Relaxed structures: TiRu6Al5

One point defect at a time was put into TiRu6Al5: Al vacancy (site 2 of 3); Ru vacancy (next to 6 Al and 2 Ti); Al-on-Ru antisite (next to 6 Al and 2 Ti). The perfect cell has 24 atoms. Its lattice was held, and the atoms relaxed.

TiRu6Al5 (I4/mmm), relaxed in r2SCAN (VASP):
{"group": "I4/mmm", "cell": {"a": 4.245, "c": 17.934}, "sites": [["Al", "2a", 0, 0, 0], ["Al", "4e", 0, 0, 0.1677], ["Al", "4e", 0, 0, 0.3319], ["Ru", "4d", 0, 0.5, 0.25], ["Ru", "8g", 0, 0.5, 0.085], ["Ti", "2b", 0, 0, 0.5]]}

TiRu6Al5 (I4/mmm), relaxed in PBEsol (VASP):
{"group": "I4/mmm", "cell": {"a": 4.232, "c": 17.87}, "sites": [["Al", "2a", 0, 0, 0], ["Al", "4e", 0, 0, 0.1675], ["Al", "4e", 0, 0, 0.3323], ["Ru", "4d", 0, 0.5, 0.25], ["Ru", "8g", 0, 0.5, 0.0847], ["Ti", "2b", 0, 0, 0.5]]}

A neutral Al vacancy (site 2 of 3) in TiRu6Al5 (I4/mmm), 24-atom cell, relaxed in r2SCAN (VASP):
23
Lattice="4.2454 4.2454 0 4.2454 -4.2454 0 -2.1227 -2.1227 -8.9668" pbc="T T T"
Al 2.123 2.123 -8.953
Ti 0 0 -8.888
Ru 2.088 -4.244 -7.416
Ru 0.002 -2.157 -7.416
Ru 4.244 -2.088 -7.416
Ru 2.157 -0.002 -7.416
Al 2.123 -2.123 -5.963
Al 2.123 2.123 -5.953
Al 0 0 -5.92
Ru 4.238 -2.051 -4.519
Ru 2.194 -0.007 -4.519
Ru 6.296 0.007 -4.519
Ru 4.252 2.051 -4.519
Al 0 0 -3.104
Al 2.123 -2.123 -3.003
Al 4.245 0 -2.958
Al 2.123 2.123 -3.026
Ru 4.257 -2.148 -1.527
Ru 2.098 0.012 -1.527
Ru 6.393 -0.012 -1.527
Ru 4.234 2.148 -1.527
Ti 2.123 -2.123 -0.012
Al 4.245 0 -0.021

A neutral Al vacancy (site 2 of 3) in TiRu6Al5 (I4/mmm), 24-atom cell, relaxed in PBEsol (VASP):
23
Lattice="4.232 4.232 0 4.232 -4.232 0 -2.116 -2.116 -8.9351" pbc="T T T"
Ti 0 0 -8.855
Al 2.116 2.116 -8.918
Ru 2.073 -4.23 -7.39
Ru 0.002 -2.159 -7.39
Ru 4.23 -2.073 -7.39
Ru 2.159 -0.002 -7.39
Al 2.116 -2.116 -5.945
Al 0 0 -5.912
Al 2.116 2.116 -5.937
Ru 4.226 -2.043 -4.507
Ru 2.189 -0.006 -4.507
Ru 6.275 0.006 -4.507
Ru 4.238 2.043 -4.507
Al 0 0 -3.09
Al 2.116 -2.116 -2.99
Al 4.232 0 -2.951
Al 2.116 2.116 -3.011
Ru 4.244 -2.141 -1.517
Ru 2.091 0.012 -1.517
Ru 6.373 -0.012 -1.517
Ru 4.22 2.141 -1.517
Ti 2.116 -2.116 -0.012
Al 4.232 0 -0.017

A neutral Ru vacancy (next to 6 Al and 2 Ti) in TiRu6Al5 (I4/mmm), 24-atom cell, relaxed in r2SCAN (VASP):
23
Lattice="4.2454 4.2454 0 4.2454 -4.2454 0 -2.1227 -2.1227 -8.9668" pbc="T T T"
Ti 0 -4.217 -8.958
Al 2.133 -2.122 -8.962
Al 6.358 -2.124 -8.962
Ti 0 -0.028 -8.958
Ru 2.123 -4.245 -7.452
Ru 2.123 0 -7.454
Ru 4.245 -2.123 -7.449
Al 2.132 -2.124 -5.966
Al 6.359 -2.122 -5.966
Al 4.244 -4.228 -5.942
Al 4.247 -0.017 -5.942
Ru 2.123 -4.245 -4.495
Ru 0 -2.123 -4.518
Ru 4.245 -2.123 -4.46
Ru 2.123 0 -4.514
Al 2.113 -2.124 -3.018
Al -0.005 -0.01 -3.01
Al 4.251 0.01 -3.01
Al 2.132 2.124 -3.018
Ru 4.245 -2.123 -1.508
Ru 2.123 0 -1.518
Ru 6.368 0 -1.508
Ru 4.245 2.123 -1.5

A neutral Ru vacancy (next to 6 Al and 2 Ti) in TiRu6Al5 (I4/mmm), 24-atom cell, relaxed in PBEsol (VASP):
23
Lattice="4.232 4.232 0 4.232 -4.232 0 -2.116 -2.116 -8.9351" pbc="T T T"
Ti -0.003 -4.209 -8.926
Al 2.112 -2.116 -8.922
Ti 0.003 -0.023 -8.926
Al 2.12 2.116 -8.922
Ru 2.116 -4.232 -7.432
Ru 4.232 -2.116 -7.421
Ru 2.116 0 -7.43
Al 2.105 -2.119 -5.956
Al 2.127 2.119 -5.956
Al -0.004 -0.005 -5.936
Al 4.236 0.005 -5.936
Ru 2.116 -4.232 -4.478
Ru 0 -2.116 -4.479
Ru 4.232 -2.116 -4.464
Ru 2.116 0 -4.505
Al 4.228 -4.235 -2.996
Al 2.115 -2.115 -3.001
Al 4.236 0.003 -2.996
Al 2.117 2.115 -3.001
Ru 4.232 -2.116 -1.495
Ru 2.116 0 -1.512
Ru 6.348 0 -1.494
Ru 4.232 2.116 -1.486

A neutral Al-on-Ru antisite (next to 6 Al and 2 Ti) in TiRu6Al5 (I4/mmm), 24-atom cell, relaxed in r2SCAN (VASP):
24
Lattice="4.2454 4.2454 0 4.2454 -4.2454 0 -2.1227 -2.1227 -8.9668" pbc="T T T"
Ru 4.245 -2.123 -7.453
Ru 2.123 -4.245 -7.44
Al 0 -2.123 -7.401
Ru 2.123 0 -7.448
Al 4.246 -4.134 -5.891
Al 2.244 -2.121 -5.898
Al 6.247 -2.124 -5.898
Al 4.245 -0.111 -5.891
Ru 0 -2.123 -4.661
Ru 2.123 0 -4.479
Ru 6.368 0 -4.471
Ru 4.245 -2.123 -4.375
Al 2.073 -2.096 -3.028
Al 0.022 -0.048 -3.014
Al 4.223 0.048 -3.014
Al 2.172 2.096 -3.028
Ru 6.368 0 -1.563
Ru 4.245 -2.123 -1.541
Ru 4.245 2.123 -1.529
Ru 2.123 0 -1.426
Ti 6.355 -2.05 -0.062
Ti 6.381 2.05 -0.062
Al 4.301 0 -0.046
Al 8.435 0 -0.046

A neutral Al-on-Ru antisite (next to 6 Al and 2 Ti) in TiRu6Al5 (I4/mmm), 24-atom cell, relaxed in PBEsol (VASP):
24
Lattice="4.232 4.232 0 4.232 -4.232 0 -2.116 -2.116 -8.9351" pbc="T T T"
Ru 2.116 -4.232 -7.418
Al 0 -2.116 -7.389
Ru 4.232 -2.116 -7.43
Ru 2.116 0 -7.424
Al 4.231 -4.125 -5.878
Al 2.233 -2.116 -5.881
Al 6.231 -2.116 -5.881
Al 4.233 -0.107 -5.878
Ru 0 -2.116 -4.64
Ru 2.116 0 -4.466
Ru 6.348 0 -4.452
Ru 4.232 -2.116 -4.358
Al 2.068 -2.087 -3.01
Al 0.024 -0.048 -3
Al 4.208 0.048 -3
Al 2.164 2.087 -3.01
Ru 6.348 0 -1.556
Ru 4.232 -2.116 -1.534
Ru 4.232 2.116 -1.514
Ru 2.116 0 -1.414
Ti 6.335 -2.04 -0.063
Ti 6.361 2.04 -0.063
Al 4.29 -0.001 -0.044
Al 8.406 0.001 -0.044
